Relaxed structures: Cu3In

In Cu3In, every In atom was replaced by Ga, Ag or Sn. Each began in the structure of Cu3In, and the atoms and the lattice relaxed within its symmetry.

Cu3In (Fm-3m), relaxed in r2SCAN (our DFT code):
{"group": "Fm-3m", "cell": {"a": 6.048}, "sites": [["Cu", "4a", 0, 0, 0], ["Cu", "8c", 0.25, 0.25, 0.25], ["In", "4b", 0, 0, 0.5]]}

Cu3In (Fm-3m), relaxed in PBEsol (GPAW):
{"group": "Fm-3m", "cell": {"a": 6.027}, "sites": [["Cu", "4a", 0, 0, 0], ["Cu", "8c", 0.25, 0.25, 0.25], ["In", "4b", 0, 0, 0.5]]}

Cu3In (started in Fm-3m), relaxed in PBEsol+SOC (our DFT code):
{"group": "I4/mmm", "cell": {"a": 4.256, "c": 6.017}, "sites": [["Cu", "2a", 0, 0, 0], ["Cu", "4d", 0, 0.5, 0.25], ["In", "2b", 0, 0, 0.5]]}

Cu3In (Fm-3m), relaxed in r2SCAN+SOC (our DFT code):
{"group": "Fm-3m", "cell": {"a": 6.047}, "sites": [["Cu", "4a", 0, 0, 0], ["Cu", "8c", 0.25, 0.25, 0.25], ["In", "4b", 0, 0, 0.5]]}

Cu3In (Fm-3m), relaxed in mBEEF (VASP):
{"group": "Fm-3m", "cell": {"a": 6.04}, "sites": [["Cu", "4a", 0, 0, 0], ["Cu", "8c", 0.25, 0.25, 0.25], ["In", "4b", 0, 0, 0.5]]}

Cu3In (started in Fm-3m), relaxed in HISS (our DFT code):
{"group": "I4/mmm", "cell": {"a": 4.316, "c": 6.105}, "sites": [["Cu", "2a", 0, 0, 0], ["Cu", "4d", 0, 0.5, 0.25], ["In", "2b", 0, 0, 0.5]]}

Cu3In (Fm-3m), relaxed in HSE06 (our DFT code):
{"group": "Fm-3m", "cell": {"a": 6.122}, "sites": [["Cu", "4a", 0, 0, 0], ["Cu", "8c", 0.25, 0.25, 0.25], ["In", "4b", 0, 0, 0.5]]}

Cu3In (Fm-3m), relaxed in AM05 (SIESTA):
{"group": "Fm-3m", "cell": {"a": 6.032}, "sites": [["Cu", "4a", 0, 0, 0], ["Cu", "8c", 0.25, 0.25, 0.25], ["In", "4b", 0, 0, 0.5]]}

Cu3Ga (Fm-3m), unstable to distortion according to a learned potential, relaxed in r2SCAN (our DFT code):
{"group": "Fm-3m", "cell": {"a": 5.794}, "sites": [["Cu", "4a", 0, 0, 0], ["Cu", "8c", 0.25, 0.25, 0.25], ["Ga", "4b", 0, 0, 0.5]]}

Cu3Ga (Fm-3m), unstable to distortion according to a learned potential, relaxed in PBEsol (GPAW):
{"group": "Fm-3m", "cell": {"a": 5.8}, "sites": [["Cu", "4a", 0, 0, 0], ["Cu", "8c", 0.25, 0.25, 0.25], ["Ga", "4b", 0, 0, 0.5]]}

Cu3Ga (started in Fm-3m), unstable to distortion according to a learned potential, relaxed in PBEsol+SOC (our DFT code):
{"group": "I4/mmm", "cell": {"a": 4.083, "c": 5.774}, "sites": [["Cu", "2a", 0, 0, 0], ["Cu", "4d", 0, 0.5, 0.25], ["Ga", "2b", 0, 0, 0.5]]}

Cu3Ga (Fm-3m), unstable to distortion according to a learned potential, relaxed in r2SCAN+SOC (our DFT code):
{"group": "Fm-3m", "cell": {"a": 5.794}, "sites": [["Cu", "4a", 0, 0, 0], ["Cu", "8c", 0.25, 0.25, 0.25], ["Ga", "4b", 0, 0, 0.5]]}

Cu3Ga (started in Fm-3m), unstable to distortion according to a learned potential, relaxed in mBEEF (VASP):
{"group": "I4/mmm", "cell": {"a": 4.097, "c": 5.782}, "sites": [["Cu", "2a", 0, 0, 0], ["Cu", "4d", 0, 0.5, 0.25], ["Ga", "2b", 0, 0, 0.5]]}

Cu3Ga (started in Fm-3m), unstable to distortion according to a learned potential, relaxed in HISS (our DFT code):
{"group": "I4/mmm", "cell": {"a": 4.135, "c": 5.85}, "sites": [["Cu", "2a", 0, 0, 0], ["Cu", "4d", 0, 0.5, 0.25], ["Ga", "2b", 0, 0, 0.5]]}

Cu3Ga (Fm-3m), unstable to distortion according to a learned potential, relaxed in HSE06 (our DFT code):
{"group": "Fm-3m", "cell": {"a": 5.868}, "sites": [["Cu", "4a", 0, 0, 0], ["Cu", "8c", 0.25, 0.25, 0.25], ["Ga", "4b", 0, 0, 0.5]]}

Cu3Ga (started in Fm-3m), unstable to distortion according to a learned potential, relaxed in AM05 (SIESTA):
{"group": "I4/mmm", "cell": {"a": 4.082, "c": 5.789}, "sites": [["Cu", "2a", 0, 0, 0], ["Cu", "4d", 0, 0.5, 0.25], ["Ga", "2b", 0, 0, 0.5]]}

Cu3Ag (I4/mmm), relaxed in r2SCAN (our DFT code):
{"group": "I4/mmm", "cell": {"a": 3.733, "c": 7.429}, "sites": [["Ag", "2b", 0, 0, 0.5], ["Cu", "2a", 0, 0, 0], ["Cu", "4d", 0, 0.5, 0.25]]}

Cu3Ag (I4/mmm), relaxed in PBEsol (GPAW):
{"group": "I4/mmm", "cell": {"a": 3.72, "c": 7.406}, "sites": [["Ag", "2b", 0, 0, 0.5], ["Cu", "2a", 0, 0, 0], ["Cu", "4d", 0, 0.5, 0.25]]}

Cu3Ag (I4/mmm), relaxed in PBEsol+SOC (our DFT code):
{"group": "I4/mmm", "cell": {"a": 3.71, "c": 7.384}, "sites": [["Ag", "2b", 0, 0, 0.5], ["Cu", "2a", 0, 0, 0], ["Cu", "4d", 0, 0.5, 0.25]]}

Cu3Ag (I4/mmm), relaxed in r2SCAN+SOC (our DFT code):
{"group": "I4/mmm", "cell": {"a": 3.733, "c": 7.426}, "sites": [["Ag", "2b", 0, 0, 0.5], ["Cu", "2a", 0, 0, 0], ["Cu", "4d", 0, 0.5, 0.25]]}

Cu3Ag (I4/mmm), relaxed in mBEEF (VASP):
{"group": "I4/mmm", "cell": {"a": 3.757, "c": 7.331}, "sites": [["Ag", "2b", 0, 0, 0.5], ["Cu", "2a", 0, 0, 0], ["Cu", "4d", 0, 0.5, 0.25]]}

Cu3Ag (I4/mmm), relaxed in HISS (our DFT code):
{"group": "I4/mmm", "cell": {"a": 3.766, "c": 7.604}, "sites": [["Ag", "2b", 0, 0, 0.5], ["Cu", "2a", 0, 0, 0], ["Cu", "4d", 0, 0.5, 0.25]]}

Cu3Ag (I4/mmm), relaxed in HSE06 (our DFT code):
{"group": "I4/mmm", "cell": {"a": 3.775, "c": 7.571}, "sites": [["Ag", "2b", 0, 0, 0.5], ["Cu", "2a", 0, 0, 0], ["Cu", "4d", 0, 0.5, 0.25]]}

Cu3Ag (I4/mmm), relaxed in AM05 (SIESTA):
{"group": "I4/mmm", "cell": {"a": 3.707, "c": 7.385}, "sites": [["Ag", "2b", 0, 0, 0.5], ["Cu", "2a", 0, 0, 0], ["Cu", "4d", 0, 0.5, 0.25]]}

Cu3Sn (I4/mmm), relaxed in r2SCAN (our DFT code):
{"group": "I4/mmm", "cell": {"a": 3.847, "c": 7.568}, "sites": [["Cu", "2a", 0, 0, 0], ["Cu", "4d", 0, 0.5, 0.25], ["Sn", "2b", 0, 0, 0.5]]}

Cu3Sn (I4/mmm), relaxed in PBEsol (GPAW):
{"group": "I4/mmm", "cell": {"a": 3.83, "c": 7.56}, "sites": [["Cu", "2a", 0, 0, 0], ["Cu", "4d", 0, 0.5, 0.25], ["Sn", "2b", 0, 0, 0.5]]}

Cu3Sn (I4/mmm), relaxed in PBEsol+SOC (our DFT code):
{"group": "I4/mmm", "cell": {"a": 3.821, "c": 7.551}, "sites": [["Cu", "2a", 0, 0, 0], ["Cu", "4d", 0, 0.5, 0.25], ["Sn", "2b", 0, 0, 0.5]]}

Cu3Sn (I4/mmm), relaxed in r2SCAN+SOC (our DFT code):
{"group": "I4/mmm", "cell": {"a": 3.849, "c": 7.556}, "sites": [["Cu", "2a", 0, 0, 0], ["Cu", "4d", 0, 0.5, 0.25], ["Sn", "2b", 0, 0, 0.5]]}

Cu3Sn (I4/mmm), relaxed in mBEEF (VASP):
{"group": "I4/mmm", "cell": {"a": 3.811, "c": 7.614}, "sites": [["Cu", "2a", 0, 0, 0], ["Cu", "4d", 0, 0.5, 0.25], ["Sn", "2b", 0, 0, 0.5]]}

Cu3Sn (I4/mmm), relaxed in HISS (our DFT code):
{"group": "I4/mmm", "cell": {"a": 3.959, "c": 7.294}, "sites": [["Cu", "2a", 0, 0, 0], ["Cu", "4d", 0, 0.5, 0.25], ["Sn", "2b", 0, 0, 0.5]]}

Cu3Sn (I4/mmm), relaxed in HSE06 (our DFT code):
{"group": "I4/mmm", "cell": {"a": 3.965, "c": 7.349}, "sites": [["Cu", "2a", 0, 0, 0], ["Cu", "4d", 0, 0.5, 0.25], ["Sn", "2b", 0, 0, 0.5]]}

Cu3Sn (I4/mmm), relaxed in AM05 (SIESTA):
{"group": "I4/mmm", "cell": {"a": 3.869, "c": 7.422}, "sites": [["Cu", "2a", 0, 0, 0], ["Cu", "4d", 0, 0.5, 0.25], ["Sn", "2b", 0, 0, 0.5]]}

Cu3Ag (I4/mmm), held on the lattice of Cu3In, relaxed in r2SCAN (our DFT code):
{"group": "I4/mmm", "cell": {"a": 4.275, "c": 6.053}, "sites": [["Ag", "2b", 0, 0, 0.5], ["Cu", "2a", 0, 0, 0], ["Cu", "4d", 0, 0.5, 0.25]]}

Cu3Ag (started in I4/mmm), held on the lattice of Cu3In, relaxed in PBEsol (GPAW):
{"group": "Immm", "cell": {"a": 4.257, "b": 4.259, "c": 6.04}, "sites": [["Ag", "2c", 0, 0, 0.5], ["Cu", "2a", 0, 0, 0], ["Cu", "4j", 0, 0.5, 0.2501]]}

Cu3Ag (I4/mmm), held on the lattice of Cu3In, relaxed in PBEsol+SOC (our DFT code):
{"group": "I4/mmm", "cell": {"a": 4.254, "c": 6.02}, "sites": [["Ag", "2b", 0, 0, 0.5], ["Cu", "2a", 0, 0, 0], ["Cu", "4d", 0, 0.5, 0.25]]}

Cu3Ag (started in I4/mmm), held on the lattice of Cu3In, relaxed in r2SCAN+SOC (our DFT code):
{"group": "Fm-3m", "cell": {"a": 6.047}, "sites": [["Ag", "4b", 0, 0, 0.5], ["Cu", "4a", 0, 0, 0], ["Cu", "8c", 0.25, 0.25, 0.25]]}

Cu3Ag (started in I4/mmm), held on the lattice of Cu3In, relaxed in mBEEF (VASP):
{"group": "Fm-3m", "cell": {"a": 6.04}, "sites": [["Ag", "4b", 0, 0, 0.5], ["Cu", "4a", 0, 0, 0], ["Cu", "8c", 0.25, 0.25, 0.25]]}

Cu3Ag (I4/mmm), held on the lattice of Cu3In, relaxed in HISS (our DFT code):
{"group": "I4/mmm", "cell": {"a": 4.314, "c": 6.109}, "sites": [["Ag", "2b", 0, 0, 0.5], ["Cu", "2a", 0, 0, 0], ["Cu", "4d", 0, 0.5, 0.25]]}

Cu3Ag (I4/mmm), held on the lattice of Cu3In, relaxed in HSE06 (our DFT code):
{"group": "I4/mmm", "cell": {"a": 4.327, "c": 6.126}, "sites": [["Ag", "2b", 0, 0, 0.5], ["Cu", "2a", 0, 0, 0], ["Cu", "4d", 0, 0.5, 0.25]]}

Cu3Ag (I4/mmm), held on the lattice of Cu3In, relaxed in AM05 (SIESTA):
{"group": "I4/mmm", "cell": {"a": 4.265, "c": 6.034}, "sites": [["Ag", "2b", 0, 0, 0.5], ["Cu", "2a", 0, 0, 0], ["Cu", "4d", 0, 0.5, 0.25]]}
